Relaxed structures: AlCu3

Films of AlCu3 with (111) faces were cut to different thicknesses. Each has the bulk's composition, and bare surfaces. The in-plane lattice was held at the bulk's, and all atoms relaxed.

The (111) surface of AlCu3 (Pm-3m), 4.3 Å film, relaxed in PBE (GPAW):
8
Lattice="5.2302 0 0 -2.6151 4.5295 0 0 0 15.1353" pbc="T T F"
Cu -0.004 1.512 6.474
Cu 2.619 1.512 6.474
Cu -1.308 3.77 6.474
Al 1.308 3.775 6.455
Al 1.308 0.755 8.68
Cu 3.923 0.76 8.661
Cu -0.004 3.017 8.661
Cu 2.619 3.017 8.661

The (111) surface of AlCu3 (Pm-3m), 6.4 Å film, relaxed in PBE (GPAW):
12
Lattice="5.2302 0 0 -2.6151 4.5295 0 0 0 17.2706" pbc="T T F"
Al 1.308 3.775 6.436
Cu 0 1.51 6.533
Cu 2.615 1.51 6.533
Cu -1.308 3.775 6.533
Al 1.308 0.755 8.635
Cu 3.923 0.755 8.635
Cu 0 3.02 8.635
Cu 2.615 3.02 8.635
Cu 0 0 10.738
Cu 2.615 0 10.738
Cu 1.308 2.264 10.738
Al -1.308 2.265 10.835

The (111) surface of AlCu3 (Pm-3m), 8.5 Å film, relaxed in PBE (GPAW):
16
Lattice="5.2302 0 0 -2.6151 4.5295 0 0 0 19.4059" pbc="T T F"
Al 1.308 3.775 6.418
Cu -0.004 1.512 6.518
Cu 2.62 1.512 6.518
Cu -1.308 3.769 6.518
Al 1.308 0.755 8.609
Cu 3.923 0.755 8.652
Cu 0 3.02 8.652
Cu 2.615 3.02 8.652
Cu 0 0 10.754
Cu 2.615 0 10.754
Al -1.308 2.265 10.797
Cu 1.308 2.265 10.754
Cu 0.004 1.507 12.888
Cu 2.611 1.507 12.888
Cu -1.308 3.78 12.888
Al 1.308 3.775 12.987
